Crystal record: Zr6Co6LiNi2 (Immm)

Zr6Co6LiNi2 was modelled from Zr2Co2Cu (Immm) by replacing Cu by Li, then replacing 66.7% of the Li by Ni in an ordered pattern.

VASP relaxed the cell in r2SCAN, with PBE PAW potentials (Li_sv, Co, Ni, Zr_sv), a 520 eV cutoff, Gaussian smearing of 0.1 eV. That geometry also served for SOGGA (VASP). A copy was also relaxed with PBEsol (VASP) and the machine-learned potential PET-OMat-S.

Computing times, on virtual CPUs of a shared Intel Xeon server
Method | k-points | One run
r2SCAN (VASP) | 6×6×6 | 6.1 min on 16 CPUs
PBEsol (VASP) | 6×6×6 | 3 min on 8 CPUs
SOGGA (VASP) | 6×6×6 | 11 min on 2 CPUs
PET-OMat-S | n/a | under 1 s on 1 CPU
One run is the wall time to compute the 15-atom cell from scratch, at fixed geometry with those k-points, plus any analysis of its bands, orbitals and charges, which differs between methods.

The properties listed below are for a state with no moment on Co or Ni. SOGGA is a GGA for solids, which keeps the gradient expansion to second order. The density of states is a broadened average over interpolated bands, and can be 20% or more from the value at the Fermi level itself.

Orthorhombic, Immm (No. 71), with a = 5.123 Å, b = 7.418 Å, c = 11.926 Å
Co 4e (0.283, 0, 0), 8m (0.279, 0, 0.3329)
Ni 4i (0, 0, 0.1665)
Li 2c (0, 0, 1/2)
Zr 4g (0, 0.285, 0), 8l (0, 0.290, 0.3286)

Property | Method and value
Formation energy (eV/atom) | r2SCAN gives −0.172, PBEsol gives −0.296, PET-OMat-S gives −0.279
Volume per atom (Å³) | r2SCAN gives 15.11, PBEsol gives 14.75, PET-OMat-S gives 15.31
Bulk modulus (GPa) | PET-OMat-S gives 134
Density of states within 0.4 eV of E_F (states/eV per atom) | r2SCAN gives 0.94, PBEsol gives 1.01, SOGGA gives 1.03

It has no band gap in r2SCAN, and the states at the Fermi level are mainly Co d and Zr d.

At 0 K, PET-OMat-S finds no imaginary vibration in a supercell of 30 atoms.